Computed properties of SnCd2Se3 (I4/mmm)

SnCd2Se3 was derived from SnGe2Te3 (I4/mmm; itself made from GeTe by substitution) by replacing Ge by Cd, then replacing Te by Se.

We optimised the atoms and lattice with plane-wave PBE in GPAW, keeping the symmetry. For comparison we relaxed it with the machine-learned potential PET-OMAD-S and PBEsol (VASP).

Computing times, on virtual CPUs of a shared server
Method | k-points | One run
PBE (GPAW) | 9×9×9 | 3.4 min on 6 CPUs
PBEsol (VASP) | 9×9×9 | not given
r2SCAN (VASP) | 9×9×9 | not given
PET-OMAD-S | n/a | under 1 s on 1 CPU
One run is the wall time to compute the 6-atom cell from scratch, at fixed geometry with those k-points, plus any analysis of its bands, orbitals and charges, which differs between methods.

The density of states is a broadened average over interpolated bands, and can be 20% or more from the value at the Fermi level itself.

The crystal is tetragonal (I4/mmm). Its primitive cell in POSCAR format:
SnCd2Se3
1.0
0 -4.1405 0
-4.1405 0 0
2.0703 -2.0703 -8.701
Cd Sn Se
2 1 3
Direct
0.8318 0.1682 0.3364
0.1682 0.8318 0.6636
0.5 0.5 0
0 0 0
0.6699 0.3301 0.6602
0.3301 0.6699 0.3398

Property | PBE | PET-OMAD-S | PBEsol
Formation energy (eV/atom) | −0.456 | −0.460 | −0.455
Volume per atom (Å³) | 24.86 | 23.56 | 23.63
Bulk modulus (GPa) | n/a | 64 | n/a
Density of states at E_F (states/eV per atom) | 0.19 | n/a | 0.21

It has no band gap in PBE.

At 0 K, PET-OMAD-S finds no imaginary vibration in a supercell of 24 atoms.